Relaxed structures: AgAl

In AgAl, one Al atom in 16 (site 2 of 4) was replaced by Si, Zn or Ga. All runs used one cell of 32 atoms, in which the atoms and the lattice relaxed.

AgAl (Pm), relaxed in r2SCAN (VASP):
{"group": "Pm", "cell": {"a": 5.592, "b": 2.907, "c": 8.083, "beta": 91.54}, "sites": [["Ag", "1a", 0.9904, 0, 0.9895], ["Ag", "1b", 0.2523, 0.5, 0.256], ["Ag", "1b", 0.2592, 0.5, 0.7396], ["Ag", "1b", 0.7502, 0.5, 0.2558], ["Al", "1a", 0.4915, 0, 0.003], ["Al", "1a", 0.5077, 0, 0.5005], ["Al", "1a", 0.9979, 0, 0.5024], ["Al", "1b", 0.7508, 0.5, 0.7531]]}

AgAl (Pm), relaxed in PBEsol (VASP):
{"group": "Pm", "cell": {"a": 5.564, "b": 2.911, "c": 8.003, "beta": 91.7}, "sites": [["Ag", "1a", 0.9906, 0, 0.9905], ["Ag", "1b", 0.2516, 0.5, 0.2556], ["Ag", "1b", 0.2593, 0.5, 0.7403], ["Ag", "1b", 0.7503, 0.5, 0.2541], ["Al", "1a", 0.4891, 0, 0.0057], ["Al", "1a", 0.5079, 0, 0.4983], ["Al", "1a", 0.9991, 0, 0.5002], ["Al", "1b", 0.7521, 0.5, 0.7554]]}

Si substituting for Al (site 2 of 4) in AgAl (Pm), 1 in 16, relaxed in r2SCAN (VASP):
32
Lattice="-5.6384 5.7804 0.1146 -5.6384 -5.7804 0.1146 5.4752 0 7.9343" pbc="T T T"
Al -2.864 -2.887 0.087
Al -2.87 0.007 0.066
Al -2.87 2.883 0.066
Al -8.503 -0.004 0.202
Ag -4.241 -4.335 2.141
Ag -1.447 -1.446 2.07
Ag -4.245 1.445 2.129
Ag -1.433 1.445 2.063
Ag -7.085 -1.444 2.185
Ag -4.253 -1.444 2.153
Ag -7.08 1.445 2.242
Ag -4.253 4.335 2.153
Al -0.092 -0.008 4.032
Al -0.092 2.898 4.032
Al -2.856 -2.891 4.103
Al -0.091 -2.902 4.069
Al -2.849 0 4.065
Al -2.849 2.89 4.065
Al -8.494 0.001 4.217
Al -5.729 0.011 4.183
Ag 1.342 -1.448 5.927
Ag 1.28 1.445 5.937
Ag -4.297 -1.443 6.042
Ag -4.261 1.445 6.046
Si -1.598 -4.335 6.105
Al -1.528 -1.452 6.085
Al -1.53 1.445 6.079
Al -1.528 4.342 6.085
Ag -0.207 -2.892 7.959
Ag -0.229 -0.003 7.976
Ag -0.229 2.893 7.976
Ag -5.846 0.002 8.073

Si substituting for Al (site 2 of 4) in AgAl (Pm), 1 in 16, relaxed in PBEsol (VASP):
32
Lattice="-5.6064 5.7827 0.1299 -5.6064 -5.7827 0.1299 5.4208 0 7.8512" pbc="T T T"
Al -2.863 -2.888 0.113
Al -2.87 0.007 0.095
Al -2.87 2.885 0.095
Al -8.47 -0.003 0.243
Ag -1.439 -1.447 2.044
Ag -1.426 1.446 2.041
Ag -4.224 -4.337 2.133
Ag -4.235 -1.446 2.141
Ag -4.23 1.446 2.124
Ag -4.235 4.337 2.141
Ag -7.045 -1.444 2.174
Ag -7.043 1.446 2.227
Al -0.092 -2.903 4.017
Al -2.842 0.001 4.022
Al -0.092 -0.008 3.981
Al -2.842 2.891 4.022
Al -5.698 -2.884 4.111
Al -2.846 -2.892 4.06
Al -5.698 0.011 4.147
Al -8.452 0 4.19
Ag 1.314 -1.447 5.88
Ag 1.26 1.446 5.89
Ag -4.293 -1.444 6.009
Ag -4.271 1.446 6.014
Al -1.538 1.446 6.048
Si -1.595 -4.337 6.084
Al -1.531 -1.455 6.052
Al -1.531 4.346 6.052
Ag -0.235 -2.896 7.898
Ag -0.252 -0.002 7.916
Ag -0.252 2.893 7.916
Ag -5.841 0.005 8.028

Zn substituting for Al (site 2 of 4) in AgAl (Pm), 1 in 16, relaxed in r2SCAN (VASP):
32
Lattice="-5.5675 5.8435 0.0438 -5.5675 -5.8435 0.0438 5.5063 0 8.0061" pbc="T T T"
Al -2.829 -2.922 0.049
Al -2.819 0.008 0.037
Al -2.819 2.914 0.037
Al -8.396 0 0.093
Ag -4.187 -4.383 2.089
Ag -6.983 -1.46 2.117
Ag -4.186 -1.46 2.104
Ag -1.416 -1.462 2.073
Ag -6.98 1.461 2.114
Ag -4.186 1.461 2.098
Ag -1.416 1.461 2.068
Ag -4.186 4.382 2.104
Al -0.045 0.003 4.043
Al -0.045 2.919 4.043
Al -2.775 -2.933 4.057
Al -0.046 -2.924 4.054
Al -8.342 0.011 4.101
Al -5.614 0.002 4.097
Al -2.769 -0.006 4.059
Al -2.769 2.928 4.059
Ag 1.404 -1.46 5.942
Ag 1.389 1.461 5.937
Zn -1.436 -4.383 6.036
Ag -4.163 -1.462 5.986
Ag -4.152 1.461 5.979
Al -1.428 -1.474 6.075
Al -1.43 1.461 6.077
Al -1.428 4.396 6.075
Ag -0.11 -2.924 7.964
Ag -5.677 0.003 8.008
Ag -0.11 -0.002 7.965
Ag -0.11 2.924 7.965

Zn substituting for Al (site 2 of 4) in AgAl (Pm), 1 in 16, relaxed in PBEsol (VASP):
32
Lattice="-5.5241 5.8653 0.0416 -5.5241 -5.8653 0.0416 5.466 0 7.9265" pbc="T T T"
Al -2.819 -2.933 0.072
Al -8.343 0 0.114
Al -2.806 0.012 0.056
Al -2.806 2.921 0.056
Ag -1.405 -1.468 2.038
Ag -1.406 1.466 2.034
Ag -4.161 -4.399 2.065
Ag -6.929 -1.464 2.08
Ag -4.16 -1.465 2.075
Ag -6.926 1.466 2.078
Ag -4.159 1.466 2.069
Ag -4.16 4.397 2.075
Al -2.752 -2.945 3.999
Al -0.04 -2.937 3.996
Al -8.276 0.012 4.04
Al -5.564 0.004 4.037
Al -2.75 -0.004 3.994
Al -0.04 0.002 3.984
Al -2.75 2.937 3.994
Al -0.04 2.93 3.984
Ag -4.124 -1.467 5.928
Ag 1.4 -1.466 5.886
Ag -4.118 1.466 5.922
Ag 1.385 1.466 5.881
Zn -1.414 -4.399 5.991
Al -1.405 -1.483 6.035
Al -1.409 1.466 6.036
Al -1.405 4.416 6.035
Ag -0.103 -2.937 7.89
Ag -5.627 0.005 7.932
Ag -0.103 -0.003 7.891
Ag -0.103 2.936 7.891

Ga substituting for Al (site 2 of 4) in AgAl (Pm), 1 in 16, relaxed in r2SCAN (VASP):
32
Lattice="-5.593 5.8245 0.0737 -5.593 -5.8245 0.0737 5.4891 0 8.0037" pbc="T T T"
Al -2.841 -2.916 0.071
Al -8.433 0.004 0.144
Al -2.847 -0.008 0.065
Al -2.847 2.92 0.065
Ag -4.207 -4.368 2.12
Ag -4.21 -1.452 2.13
Ag -1.426 -1.455 2.077
Ag -4.209 1.456 2.119
Ag -1.425 1.456 2.071
Ag -4.21 4.364 2.13
Ag -7.019 -1.458 2.15
Ag -7.014 1.456 2.183
Al -0.064 0.001 4.048
Al -0.064 2.911 4.048
Al -2.81 -2.905 4.076
Al -0.061 -2.903 4.061
Al -8.403 -0.007 4.15
Al -5.654 -0.009 4.135
Al -2.805 0 4.074
Al -2.805 2.912 4.074
Ag -4.216 -1.458 6.031
Ag 1.377 -1.454 5.957
Ag -4.193 1.456 6.029
Ag 1.333 1.456 5.95
Ga -1.49 -4.368 6.092
Al -1.469 -1.447 6.101
Al -1.471 1.456 6.099
Al -1.469 4.359 6.101
Ag -0.143 -2.904 8
Ag -0.16 0.002 7.998
Ag -0.16 2.91 7.998
Ag -5.736 -0.008 8.073

Ga substituting for Al (site 2 of 4) in AgAl (Pm), 1 in 16, relaxed in PBEsol (VASP):
32
Lattice="-5.5616 5.8311 0.0848 -5.5616 -5.8311 0.0848 5.4414 0 7.9146" pbc="T T T"
Al -2.838 -2.92 0.095
Al -2.843 -0.005 0.091
Al -2.843 2.92 0.091
Al -8.4 0.005 0.179
Ag -1.42 -1.455 2.046
Ag -1.419 1.458 2.041
Ag -4.191 -4.373 2.109
Ag -6.982 -1.46 2.131
Ag -4.193 -1.455 2.112
Ag -4.192 1.458 2.105
Ag -4.193 4.371 2.112
Ag -6.978 1.458 2.16
Al -2.799 -2.91 4.026
Al -0.063 -2.909 4.002
Al -2.796 0 4.022
Al -0.065 0.002 3.993
Al -2.796 2.915 4.022
Al -0.065 2.914 3.993
Al -8.361 -0.006 4.111
Al -5.625 -0.007 4.087
Ag 1.356 -1.455 5.901
Ag 1.315 1.458 5.899
Ag -4.206 -1.46 5.986
Ag -4.189 1.458 5.982
Ga -1.488 -4.373 6.057
Al -1.466 -1.454 6.064
Al -1.471 1.458 6.062
Al -1.466 4.369 6.064
Ag -0.159 -2.909 7.929
Ag -0.175 0.002 7.93
Ag -0.175 2.914 7.93
Ag -5.72 -0.006 8.014
